Relaxed structures: Nb4VN5

In Nb4VN5, every Nb atom was replaced by Ta or W. Each began in the structure of Nb4VN5, and the atoms and the lattice relaxed within its symmetry.

W4VN5 (I4/m), held on the lattice of Nb4VN5, spin-polarized, relaxed in PBEsol (VASP):
{"group": "I4/m", "cell": {"a": 6.86, "c": 4.316}, "sites": [["N", "2a", 0, 0, 0], ["N", "8h", 0.1185, 0.2796, 0.5], ["V", "2b", 0, 0, 0.5], ["W", "8h", 0.0856, 0.3279, 0]]}
